Relaxed structures: PdAg3

The outermost plane of Ag on both faces of a (100) film of PdAg3 was replaced by Li, Zn or Au. The film has 20 atoms in its cell. They relaxed, at the in-plane lattice that an earlier step gave it.

A (100) film of PdAg3, about 12 Å thick ({0001} on the underlying hexagonal axes), relaxed in PBEsol:
20
Lattice="5.6791 0 0 0 4.8645 0 0 0 22.3087" pbc="T T F"
Ag 1.406 1.614 6.503
Ag 4.273 1.614 6.503
Ag 2.84 4.054 6.504
Pd 0 4.043 6.584
Ag 0 0.809 8.841
Pd 2.84 0.83 8.808
Ag 1.422 3.258 8.836
Ag 4.257 3.258 8.836
Ag 1.426 1.595 11.154
Ag 4.253 1.595 11.154
Pd 0 4.022 11.154
Ag 2.84 4.056 11.154
Ag 0 0.809 13.468
Pd 2.84 0.83 13.501
Ag 1.422 3.258 13.472
Ag 4.257 3.258 13.472
Pd 0 4.043 15.725
Ag 1.406 1.614 15.806
Ag 4.273 1.614 15.806
Ag 2.84 4.054 15.805

A (100) film of PdAg3, about 12 Å thick ({0001} on the underlying hexagonal axes), relaxed in r2SCAN:
20
Lattice="5.6791 0 0 0 4.8645 0 0 0 22.3087" pbc="T T F"
Ag 1.406 1.614 6.405
Ag 4.273 1.614 6.405
Ag 2.84 4.053 6.406
Pd 0 4.042 6.504
Ag 0 0.811 8.796
Pd 2.84 0.829 8.758
Ag 1.424 3.258 8.793
Ag 4.255 3.258 8.793
Ag 1.427 1.596 11.154
Ag 4.253 1.596 11.154
Pd 0 4.023 11.154
Ag 2.84 4.056 11.154
Ag 0 0.811 13.512
Ag 1.424 3.258 13.516
Ag 4.255 3.258 13.516
Pd 2.84 0.829 13.551
Pd 0 4.042 15.804
Ag 1.406 1.614 15.904
Ag 4.273 1.614 15.904
Ag 2.84 4.053 15.903

A (100) film of PdAg3, about 12 Å thick ({0001} on the underlying hexagonal axes), with Li for the outermost Ag, relaxed in PBEsol:
20
Lattice="5.6791 0 0 0 4.8645 0 0 0 22.3036" pbc="T T F"
Pd 0 4.052 6.648
Li 1.308 1.597 6.663
Li 4.371 1.597 6.663
Li 2.84 4.07 6.674
Pd 2.84 0.85 8.74
Ag 0 0.808 8.85
Ag 1.435 3.255 8.821
Ag 4.244 3.255 8.821
Ag 1.428 1.594 11.152
Ag 4.251 1.594 11.152
Pd 0 4.011 11.152
Ag 2.84 4.061 11.152
Ag 0 0.808 13.454
Ag 1.435 3.255 13.483
Ag 4.244 3.255 13.483
Pd 2.84 0.85 13.564
Li 1.308 1.597 15.64
Li 4.371 1.597 15.64
Li 2.84 4.07 15.629
Pd 0 4.052 15.655

A (100) film of PdAg3, about 12 Å thick ({0001} on the underlying hexagonal axes), with Li for the outermost Ag, relaxed in r2SCAN:
20
Lattice="5.6791 0 0 0 4.8645 0 0 0 22.3036" pbc="T T F"
Li 1.305 1.595 6.576
Li 4.374 1.595 6.576
Pd 0 4.051 6.582
Li 2.84 4.069 6.59
Pd 2.84 0.852 8.656
Ag 0 0.812 8.808
Ag 1.437 3.257 8.778
Ag 4.242 3.257 8.778
Ag 1.428 1.591 11.152
Ag 4.251 1.591 11.152
Pd 0 4.01 11.152
Ag 2.84 4.061 11.152
Ag 0 0.812 13.496
Ag 1.437 3.257 13.526
Ag 4.242 3.257 13.526
Pd 2.84 0.852 13.647
Li 1.305 1.595 15.728
Li 4.374 1.595 15.728
Pd 0 4.051 15.721
Li 2.84 4.069 15.714

A (100) film of PdAg3, about 12 Å thick ({0001} on the underlying hexagonal axes), with Zn for the outermost Ag, relaxed in PBEsol:
20
Lattice="5.6791 0 0 0 4.8645 0 0 0 22.3036" pbc="T T F"
Pd 0 4.037 6.602
Zn 1.321 1.64 6.657
Zn 4.358 1.64 6.657
Zn 2.84 4.033 6.654
Pd 2.84 0.833 8.628
Ag 0 0.795 8.871
Ag 1.429 3.253 8.863
Ag 4.25 3.253 8.863
Ag 1.444 1.585 11.152
Ag 4.235 1.585 11.152
Pd 0 4.015 11.152
Ag 2.84 4.074 11.152
Ag 0 0.795 13.433
Ag 1.429 3.253 13.44
Ag 4.25 3.253 13.44
Pd 2.84 0.833 13.676
Zn 1.321 1.64 15.646
Zn 4.358 1.64 15.646
Zn 2.84 4.033 15.65
Pd 0 4.037 15.701

A (100) film of PdAg3, about 12 Å thick ({0001} on the underlying hexagonal axes), with Zn for the outermost Ag, relaxed in r2SCAN:
20
Lattice="5.6791 0 0 0 4.8645 0 0 0 22.3036" pbc="T T F"
Zn 1.32 1.651 6.548
Zn 4.36 1.651 6.548
Pd 0 4.044 6.524
Zn 2.84 4.011 6.554
Pd 2.84 0.832 8.513
Ag 0 0.799 8.825
Ag 1.43 3.254 8.827
Ag 4.249 3.254 8.827
Ag 1.442 1.579 11.152
Ag 4.237 1.579 11.152
Pd 0 4.011 11.152
Ag 2.84 4.068 11.152
Ag 0 0.799 13.479
Ag 1.43 3.254 13.477
Ag 4.249 3.254 13.477
Pd 2.84 0.832 13.791
Zn 1.32 1.651 15.756
Zn 4.36 1.651 15.756
Pd 0 4.044 15.78
Zn 2.84 4.011 15.75

A (100) film of PdAg3, about 12 Å thick ({0001} on the underlying hexagonal axes), with Au for the outermost Ag, relaxed in PBEsol:
20
Lattice="5.6791 0 0 0 4.8645 0 0 0 22.3036" pbc="T T F"
Au 1.407 1.618 6.492
Au 4.272 1.618 6.492
Pd 0 4.043 6.534
Au 2.84 4.056 6.493
Ag 0 0.801 8.839
Pd 2.84 0.825 8.818
Ag 1.416 3.257 8.838
Ag 4.263 3.257 8.838
Ag 1.425 1.598 11.152
Ag 4.254 1.598 11.152
Pd 0 4.025 11.152
Ag 2.84 4.06 11.152
Ag 0 0.801 13.464
Pd 2.84 0.825 13.485
Ag 1.416 3.257 13.465
Ag 4.263 3.257 13.465
Au 1.407 1.618 15.811
Au 4.272 1.618 15.811
Pd 0 4.043 15.769
Au 2.84 4.056 15.811

A (100) film of PdAg3, about 12 Å thick ({0001} on the underlying hexagonal axes), with Au for the outermost Ag, relaxed in r2SCAN:
20
Lattice="5.6791 0 0 0 4.8645 0 0 0 22.3036" pbc="T T F"
Au 1.407 1.621 6.397
Au 4.272 1.621 6.397
Pd 0 4.047 6.45
Au 2.84 4.06 6.396
Ag 0 0.8 8.796
Pd 2.84 0.822 8.776
Ag 1.418 3.255 8.795
Ag 4.262 3.255 8.795
Ag 1.425 1.594 11.152
Ag 4.254 1.594 11.152
Pd 0 4.021 11.152
Ag 2.84 4.055 11.152
Ag 0 0.8 13.508
Pd 2.84 0.822 13.527
Ag 1.418 3.255 13.509
Ag 4.262 3.255 13.509
Au 1.407 1.621 15.906
Au 4.272 1.621 15.906
Pd 0 4.047 15.854
Au 2.84 4.06 15.908
